Relaxed structures: TiSi2

One point defect at a time was put into TiSi2: Si vacancy; Si-on-Ti antisite. The perfect cell has 36 atoms. Its lattice was held, and the atoms relaxed.

A neutral Si vacancy in TiSi2 (Fddd), 36-atom cell, relaxed in PBE (VASP):
35
Lattice="0 -8.2674 0 -7.2091 0 4.2785 -7.2091 0 -4.2785" pbc="T T T"
Si -5.986 -7.581 -2.115
Ti -8.411 -6.216 -2.139
Ti -3.607 -6.204 -2.128
Si -10.806 -4.856 -2.134
Si -6.015 -4.856 -2.144
Si -8.411 -3.408 -2.139
Si -3.627 -3.383 -2.118
Ti -5.989 -2.04 -2.122
Si -8.411 -0.729 -2.139
Ti -12.015 -8.254 0
Si -4.806 -7.025 0
Si -14.402 -6.904 0.003
Si -9.628 -6.904 -0.003
Si -12.015 -5.473 0
Si -7.209 -5.488 -0.003
Si -2.403 -5.488 0.003
Ti -4.806 -4.173 0
Ti -9.609 -4.116 0.008
Si -12.015 -2.785 0
Si -7.151 -2.752 0.012
Si -2.462 -2.752 -0.012
Si -14.401 -1.335 -0.002
Si -9.629 -1.335 0.002
Ti -7.225 -0.006 -0.002
Ti -2.387 -0.006 0.002
Si -3.626 -7.581 2.115
Si -8.411 -7.549 2.139
Ti -6.005 -6.204 2.128
Si -8.411 -4.853 2.139
Si -5.985 -3.383 2.118
Ti -8.411 -2.078 2.139
Ti -3.623 -2.04 2.122
Si -10.819 -0.73 2.131
Si -6.003 -0.73 2.147
Ti -7.212 -4.116 4.27

A neutral Si-on-Ti antisite in TiSi2 (Fddd), 36-atom cell, relaxed in PBE (VASP):
{"group": "C222", "cell": {"a": 8.557, "b": 14.418, "c": 8.267}, "sites": [["Si", "2c", 0, 0.5, 0.5], ["Si", "4i", 0, 0, 0.3405], ["Si", "4j", 0, 0.5, 0.1499], ["Si", "4k", 0.25, 0.25, 0.0879], ["Si", "4k", 0.25, 0.25, 0.4141], ["Si", "8l", 0.0012, 0.1659, 0.163], ["Si", "8l", 0.0022, 0.3285, 0.3302], ["Si", "8l", 0.2492, 0.0831, 0.5884], ["Si", "8l", 0.2495, 0.0831, 0.9102], ["Ti", "2a", 0, 0, 0], ["Ti", "4g", 0, 0.3337, 0], ["Ti", "4h", 0, 0.1671, 0.5], ["Ti", "4k", 0.25, 0.25, 0.7479], ["Ti", "8l", 0.2486, 0.4173, 0.2508]]}
